Computed properties of AuIn5 (Cmmm)

AuIn5 was built from AgIn5 (Cmmm) by replacing Ag by Au.

r2SCAN: meta-GGA DFT (VASP), gave the structure
PBEsol: plane-wave DFT (VASP), relaxed for itself
PET-OMat-S: machine-learned potential, relaxed for itself

Computing times, on virtual CPUs of a shared Intel Xeon server
Method | k-points | One run
r2SCAN (VASP) | 9×9×9 | not given
r2SCAN (GPAW) | 9×9×9 | 7 min on 8 CPUs
PBEsol (VASP) | 9×9×9 | not given
SCAN+rVV10 (VASP) | 9×9×9 | not given
PET-OMat-S | n/a | under 1 s on 1 CPU
One run is the wall time to compute the 6-atom cell from scratch, at fixed geometry with those k-points, plus any analysis of its bands, orbitals and charges, which differs between methods.

A machine-learned potential finds that this structure, once disturbed, distorts and gains at least 33 meV per atom. The density of states is a broadened average over interpolated bands, and can be 20% or more from the value at the Fermi level itself.

The crystal is orthorhombic, Cmmm (No. 65), with a = 4.434 Å, b = 13.182 Å, c = 4.989 Å. Its sites are Au 2a (0, 0, 0); In 2c (0, 1/2, 1/2), 4i (0, 0.3463, 0), 4j (0, 0.1646, 1/2).

At 0 K, PET-OMat-S finds a vibration that is very soft or unstable.

Property | r2SCAN | PBEsol | PET-OMat-S
Formation energy (eV/atom) | −0.017 | −0.015 | −0.039
Volume per atom (Å³) | 24.30 | 23.54 | 25.66
Density of states at E_F (states/eV per atom) | 0.46 | 0.46 | n/a

It has no band gap in r2SCAN, and the states at the Fermi level are mainly In p and In s.